Relaxed structures: K2IrBr6

One point defect at a time was put into K2IrBr6: K vacancy; Br-on-Ir antisite. The perfect cell has 36 atoms. Its lattice was held, and the atoms relaxed.

K2IrBr6 (C2/m), spin-polarized, relaxed in PBEsol:
{"group": "C2/m", "cell": {"a": 12.251, "b": 7.226, "c": 7.37, "beta": 126.43}, "sites": [["Br", "4i", 0.2477, 0, 0.2876], ["Br", "8j", 0.0226, 0.2406, 0.7866], ["Ir", "2a", 0, 0, 0], ["K", "4i", 0.2491, 0, 0.7434]]}

A neutral K vacancy in K2IrBr6 (C2/m), 36-atom cell, spin-polarized, relaxed in PBEsol:
35
Lattice="-4.3042 7.226 5.9822 4.3042 7.226 -5.9822 -7.9455 7.226 -5.8343" pbc="T T T"
Br -3.675 10.845 -7.602
Br -0.679 9.106 -7.163
Br -0.656 12.57 -7.21
Br -6.684 8.961 -7.078
Br -6.706 12.706 -7.118
Br -6.706 16.198 -7.118
Ir -1.902 10.881 -5.93
Ir -7.881 7.226 -5.787
Ir -7.849 14.452 -5.841
Br 3.125 8.981 -4.74
Br -3.066 9.128 -4.624
Br -3.057 12.601 -4.634
Br -3.057 16.303 -4.634
K 0.221 7.226 -4.372
K -6.004 10.842 -4.311
K -6.004 18.062 -4.311
Br -0.076 10.866 -4.244
Br -6.15 7.226 -4.083
Br -6.091 14.452 -4.142
Br -1.742 7.226 -1.676
Br -1.71 14.452 -1.696
Br -7.979 10.833 -1.62
K -1.989 3.613 -1.505
K -1.989 10.839 -1.505
K -8.053 14.452 -1.419
Br -4.96 9.108 -1.227
Br -4.983 12.572 -1.181
Br -10.988 12.717 -1.096
Ir -6.206 10.797 0.052
Br -1.179 12.697 1.243
Br -1.142 5.497 1.27
Br -1.142 8.955 1.27
Br -7.37 12.55 1.359
K -4.161 7.226 1.504
Br -4.38 10.812 1.738

A neutral K vacancy in K2IrBr6 (C2/m), 36-atom cell, spin-polarized, relaxed in r2SCAN:
35
Lattice="-4.4083 7.3874 6.1519 4.4083 7.3874 -6.1519 -7.8915 7.3874 -5.8227" pbc="T T T"
Br -3.523 11.014 -7.722
Br -0.519 12.78 -7.302
Br -0.511 9.295 -7.199
Br -6.616 9.144 -7.068
Br -6.653 13.021 -7.057
Br -6.653 16.529 -7.057
Ir -1.78 11.076 -6.003
Ir -7.86 7.387 -5.814
Ir -7.849 14.775 -5.801
Br 3.157 9.161 -4.967
Br -2.985 12.828 -4.761
Br -2.999 9.334 -4.689
K 0.291 7.387 -4.351
K -5.954 11.073 -4.282
Br 0.005 11.101 -4.268
K -5.954 18.477 -4.282
Br -6.184 7.387 -4.053
Br -6.106 14.775 -4.05
Br -1.688 14.775 -1.793
Br -1.751 7.387 -1.706
Br -7.931 11.148 -1.57
K -1.955 3.719 -1.541
K -1.955 11.055 -1.541
K -8.067 14.775 -1.32
Br -4.927 9.383 -1.15
Br -4.919 12.867 -1.047
Br -11.024 13.018 -0.916
Ir -6.188 11.086 0.149
Br -1.252 13.001 1.185
Br -1.214 5.643 1.282
Br -1.214 9.132 1.282
Br -7.393 9.334 1.391
K -4.261 7.387 1.526
Br -7.407 12.828 1.463
Br -4.404 11.061 1.884

A neutral Br-on-Ir antisite in K2IrBr6 (C2/m), 36-atom cell, spin-polarized, relaxed in PBEsol (doubtful: the result may have an error that comes from the set-up or the analysis):
36
Lattice="-4.3042 7.226 5.9822 4.3042 7.226 -5.9822 -7.9455 7.226 -5.8343" pbc="T T T"
Br -3.667 10.884 -7.339
Br -0.625 12.529 -7.253
Br -6.886 12.765 -7.292
Br -6.866 9.067 -7.193
Br -0.682 9.068 -7.175
K -4.028 14.425 -7.139
Br -6.906 16.261 -7.129
Br 4.293 7.229 -5.974
Ir -1.706 10.839 -5.811
Br 2.313 9.034 -5.093
Br -2.844 12.632 -4.552
K -5.878 11.082 -4.498
K -0.087 7.008 -4.366
Br -2.888 9.151 -4.441
Br 0.158 10.854 -4.264
Br -6.02 14.43 -4.306
K -6.015 17.914 -4.09
Br -6.51 7.989 -3.696
Br -1.457 13.695 -2.121
K -1.95 3.772 -1.727
Br -8.124 10.83 -1.553
Br -1.945 7.254 -1.51
K -7.88 14.675 -1.451
Br -5.077 12.533 -1.376
Br -5.122 9.051 -1.264
K -2.089 10.602 -1.317
Br -10.28 12.651 -0.724
Ir -0.01 7.229 0.009
Ir -6.259 10.845 -0.005
Br -1.059 5.423 1.313
K -3.937 7.26 1.323
Br -7.341 9.155 1.437
Br -7.284 12.617 1.358
Br -1.101 12.618 1.376
Br -1.079 8.92 1.476
Br -4.299 10.801 1.522
